Computed properties of Hg2B (P42/mnm)

Hg2B was modelled from Ag2B (Pnnm; itself made from Pd2B by substitution) by replacing Ag by Hg.

The geometry is from PBE (VASP, 520 eV cutoff) under symmetry constraints. Values from the machine-learned potential PET-MAD-S 1.6 follow a separate relaxation.

Computing times, on virtual CPUs of a shared server
Method | k-points | One run
PBE (VASP) | 7×7×10 | 2.1 min on 1 CPU
SCAN (VASP) | 7×7×10 | 6.2 min on 2 CPUs
PET-MAD-S 1.6 | n/a | under 1 s on 1 CPU
One run is the wall time to compute the 6-atom cell from scratch, at fixed geometry with those k-points, plus any analysis of its bands, orbitals and charges, which differs between methods.

The cell's proportions changed by 24% as it relaxed. A machine-learned potential finds that this structure, once disturbed, distorts and gains at least 128 meV per atom. The density of states is a broadened average over interpolated bands, and can be 20% or more from the value at the Fermi level itself.

The crystal is tetragonal (P42/mnm). Its primitive cell in extended XYZ format, in Å:
6
Lattice="5.8418 0 0 0 5.8418 0 0 0 3.4026" pbc="T T T"
B 2.921 2.921 1.701
B 0 0 0
Hg 4.572 1.27 1.701
Hg 1.27 4.572 1.701
Hg 4.191 4.191 0
Hg 1.651 1.651 0

Method | Formation energy (eV/atom) | Volume per atom (Å³) | Bulk modulus (GPa) | Density of states at E_F (states/eV per atom)
PBE | 0.820 | 19.35 | n/a | 0.34
PET-MAD-S 1.6 | 0.727 | 18.76 | 78 | n/a

It has no band gap in PBE.

At 0 K, PET-MAD-S 1.6 finds it unstable, with imaginary vibration at the zone centre (down to 168i cm⁻¹). In PBE it is unstable against its elements.